Crystal record: Mg3RuGa3Ge2 (P-62m)

Mg3RuGa3Ge2 was derived from Mg3IrGa3Ge2 (P-62m) by replacing Ir by Ru.

Method
The geometry is from r2SCAN (our DFT code, 500 eV cutoff) under symmetry constraints. Values from PBEsol (our DFT code), the machine-learned potential MACE-MPA-0 and rVV10 (VASP) follow a separate relaxation.

Computing times, on virtual CPUs of a shared AMD EPYC server
Method | k-points | One run
r2SCAN (our DFT code) | 5×5×8 | 51 s on 1 CPU
PBEsol (our DFT code) | 5×5×8 | 26 s on 1 CPU
rVV10 (VASP) | 5×5×8 | not given
r2SCAN+SOC (our DFT code) | 5×5×8 | 73 s on 1 CPU
HSE06 (our DFT code) | 5×5×8 | 50 s on 6 CPUs
MACE-MPA-0 | n/a | under 1 s on 1 CPU
One run is the wall time to compute the 9-atom cell from scratch, at fixed geometry with those k-points, plus any analysis of its bands, orbitals and charges, which differs between methods.

The cell's proportions changed by 26% as it relaxed. The density of states is a broadened average over interpolated bands, and can be 20% or more from the value at the Fermi level itself.

Structure
The crystal is hexagonal (P-62m). Its primitive cell in extended XYZ format, in Å:
9
Lattice="7.2638 0 0 -3.6319 6.2906 0 0 0 3.3887" pbc="T T T"
Mg 2.759 0 0
Mg 2.253 3.902 0
Mg -1.379 2.389 0
Ga 5.376 0 1.694
Ga 0.944 1.635 1.694
Ga -2.688 4.656 1.694
Ge 0 4.194 1.694
Ge 3.632 2.097 1.694
Ru 0 0 0

Properties
Property | r2SCAN | PBEsol | MACE-MPA-0 | rVV10
Formation energy (eV/atom) | −0.207 | −0.225 | −0.218 | −0.148
Volume per atom (Å³) | 17.20 | 17.08 | 17.70 | 18.32
Bulk modulus (GPa) | n/a | 76 | 63 | n/a
Density of states at E_F (states/eV per atom) | 0.25 | 0.27 | n/a | 0.35
Shear modulus (GPa) | n/a | 36 | 20 | n/a
Debye temperature from elasticity (K) | n/a | 326 | 243 | n/a
Highest phonon at Γ (cm⁻¹) | n/a | 247 | 202 | n/a

It has no band gap in r2SCAN. It has none in HSE06 either.

Stability
At 0 K, PBEsol finds an imaginary vibration in a supercell of 108 atoms, which may only come from too few k-points, though PBEsol in the program GPAW finds no imaginary vibration at the zone centre.